Relaxed structures: Y2AgAl8

One point defect at a time was put into Y2AgAl8: Al vacancy (site 1 of 3); Ag-on-Al antisite (site 3 of 3); Y vacancy. The perfect cell has 33 atoms. Its lattice was held, and the atoms relaxed.

Y2AgAl8 (P4/mmm), relaxed in r2SCAN (VASP):
{"group": "P4/mmm", "cell": {"a": 4.327, "c": 11.159}, "sites": [["Ag", "1a", 0, 0, 0], ["Al", "2e", 0, 0.5, 0.5], ["Al", "2h", 0.5, 0.5, 0.3062], ["Al", "4i", 0, 0.5, 0.1305], ["Y", "2g", 0, 0, 0.3143]]}

Y2AgAl8 (P4/mmm), relaxed in PBEsol (VASP):
{"group": "P4/mmm", "cell": {"a": 4.311, "c": 11.098}, "sites": [["Ag", "1a", 0, 0, 0], ["Al", "2e", 0, 0.5, 0.5], ["Al", "2h", 0.5, 0.5, 0.3082], ["Al", "4i", 0, 0.5, 0.131], ["Y", "2g", 0, 0, 0.3143]]}

A neutral Al vacancy (site 1 of 3) in Y2AgAl8 (P4/mmm), 33-atom cell, relaxed in r2SCAN (VASP):
{"group": "P2/m", "cell": {"a": 6.119, "b": 11.159, "c": 9.674, "beta": 108.43}, "sites": [["Ag", "1c", 0, 0, 0.5], ["Ag", "2m", 0.3292, 0, 0.1645], ["Al", "1e", 0.5, 0.5, 0], ["Al", "2i", 0, 0.1346, 0], ["Al", "2j", 0.5, 0.1312, 0], ["Al", "2l", 0.5, 0.3071, 0.5], ["Al", "2n", 0.1655, 0.5, 0.3353], ["Al", "2n", 0.342, 0.5, 0.6601], ["Al", "4o", 0.1686, 0.1313, 0.334], ["Al", "4o", 0.17, 0.3065, 0.8318], ["Al", "4o", 0.334, 0.1302, 0.6684], ["Y", "2k", 0, 0.3143, 0.5], ["Y", "4o", 0.3312, 0.3165, 0.1663]]}

A neutral Al vacancy (site 1 of 3) in Y2AgAl8 (P4/mmm), 33-atom cell, relaxed in PBEsol (VASP):
{"group": "P2/m", "cell": {"a": 6.096, "b": 11.098, "c": 9.639, "beta": 108.43}, "sites": [["Ag", "1c", 0, 0, 0.5], ["Ag", "2m", 0.3295, 0, 0.1644], ["Al", "1e", 0.5, 0.5, 0], ["Al", "2i", 0, 0.135, 0], ["Al", "2j", 0.5, 0.132, 0], ["Al", "2l", 0.5, 0.3088, 0.5], ["Al", "2n", 0.1635, 0.5, 0.3335], ["Al", "2n", 0.3413, 0.5, 0.6607], ["Al", "4o", 0.1685, 0.1318, 0.3339], ["Al", "4o", 0.1691, 0.3102, 0.8325], ["Al", "4o", 0.3334, 0.1309, 0.6688], ["Y", "2k", 0, 0.3144, 0.5], ["Y", "4o", 0.3319, 0.3162, 0.1665]]}

A neutral Ag-on-Al antisite (site 3 of 3) in Y2AgAl8 (P4/mmm), 33-atom cell, relaxed in r2SCAN (VASP):
33
Lattice="4.3265 4.3265 0 -8.6531 4.3265 0 0 0 11.1586" pbc="T T T"
Ag -4.327 4.327 0.025
Al 2.163 4.327 1.436
Ag 0 2.163 1.505
Al -2.127 4.273 1.45
Al -6.526 4.38 1.45
Al -4.293 6.487 1.469
Al -0.033 6.492 1.469
Al -2.15 2.167 3.41
Al 2.15 2.159 3.41
Al -2.163 6.49 3.411
Y -4.327 4.327 3.5
Y 0.008 4.361 3.525
Y -4.335 8.618 3.525
Al -4.321 2.17 5.581
Al 0 2.163 5.57
Al -6.493 4.328 5.575
Al -2.16 4.326 5.575
Al 2.163 4.327 5.583
Al -4.332 6.483 5.581
Y -4.327 4.327 7.644
Y 0.007 4.324 7.654
Y 4.319 4.329 7.654
Al -2.163 6.49 7.732
Al -2.156 2.166 7.752
Al 2.156 2.161 7.752
Al -4.334 2.195 9.684
Al -6.485 4.329 9.704
Al -2.168 4.324 9.704
Al 2.163 4.327 9.704
Al -4.319 6.458 9.684
Al 0 2.163 9.763
Ag 0.003 4.418 11.107
Ag -4.33 8.562 11.107

A neutral Ag-on-Al antisite (site 3 of 3) in Y2AgAl8 (P4/mmm), 33-atom cell, relaxed in PBEsol (VASP):
33
Lattice="4.3105 4.3105 0 -8.6211 4.3105 0 0 0 11.0977" pbc="T T T"
Ag -4.311 4.311 0.026
Al -2.115 4.236 1.445
Al 2.155 4.311 1.433
Al -6.506 4.385 1.445
Ag 0 2.155 1.499
Al -4.271 6.463 1.466
Al -0.04 6.469 1.466
Al -2.135 2.156 3.408
Al 2.135 2.155 3.408
Al -2.155 6.466 3.412
Y -4.311 4.311 3.481
Y 0.008 4.347 3.506
Y -4.318 8.585 3.506
Al 0 2.155 5.54
Al -6.47 4.311 5.544
Al -2.151 4.31 5.544
Al -4.303 2.162 5.551
Al 2.155 4.311 5.552
Al -4.318 6.459 5.551
Y -0.007 0.004 7.613
Y -4.311 4.311 7.602
Y 0.007 4.307 7.613
Al -2.147 2.158 7.688
Al 2.147 2.153 7.688
Al -2.155 6.466 7.667
Al -4.318 2.186 9.626
Al -6.46 4.308 9.646
Al -2.161 4.313 9.646
Al 2.155 4.311 9.642
Al -4.303 6.435 9.626
Al 0 2.155 9.72
Ag 0.005 4.4 11.049
Ag -4.316 8.532 11.049

A neutral Y vacancy in Y2AgAl8 (P4/mmm), 33-atom cell, relaxed in r2SCAN (VASP):
{"group": "Cmm2", "cell": {"a": 6.119, "b": 18.356, "c": 11.159}, "sites": [["Ag", "2a", 0, 0, 0.9974], ["Ag", "4e", 0, 0.3365, 0.0056], ["Al", "2b", 0, 0.5, 0.3058], ["Al", "2b", 0, 0.5, 0.6924], ["Al", "4c", 0.25, 0.25, 0.1301], ["Al", "4c", 0.25, 0.25, 0.499], ["Al", "4c", 0.25, 0.25, 0.872], ["Al", "4e", 0, 0.1615, 0.3064], ["Al", "4e", 0, 0.167, 0.6937], ["Al", "8f", 0.2371, 0.0795, 0.4863], ["Al", "8f", 0.2377, 0.078, 0.1441], ["Al", "8f", 0.2492, 0.4162, 0.87], ["Y", "2a", 0, 0, 0.6833], ["Y", "4e", 0, 0.3308, 0.3131], ["Y", "4e", 0, 0.3338, 0.6829]]}

A neutral Y vacancy in Y2AgAl8 (P4/mmm), 33-atom cell, relaxed in PBEsol (VASP):
{"group": "Cmm2", "cell": {"a": 6.096, "b": 18.288, "c": 11.098}, "sites": [["Ag", "2a", 0, 0, 0.9974], ["Ag", "4e", 0, 0.3364, 0.0056], ["Al", "2b", 0, 0.5, 0.3075], ["Al", "2b", 0, 0.5, 0.6889], ["Al", "4c", 0.25, 0.25, 0.1307], ["Al", "4c", 0.25, 0.25, 0.499], ["Al", "4c", 0.25, 0.25, 0.8716], ["Al", "4e", 0, 0.1622, 0.3079], ["Al", "4e", 0, 0.1667, 0.6912], ["Al", "8f", 0.2382, 0.0783, 0.1441], ["Al", "8f", 0.2382, 0.0797, 0.4873], ["Al", "8f", 0.2491, 0.4162, 0.8695], ["Y", "2a", 0, 0, 0.6835], ["Y", "4e", 0, 0.3311, 0.3133], ["Y", "4e", 0, 0.3335, 0.6832]]}
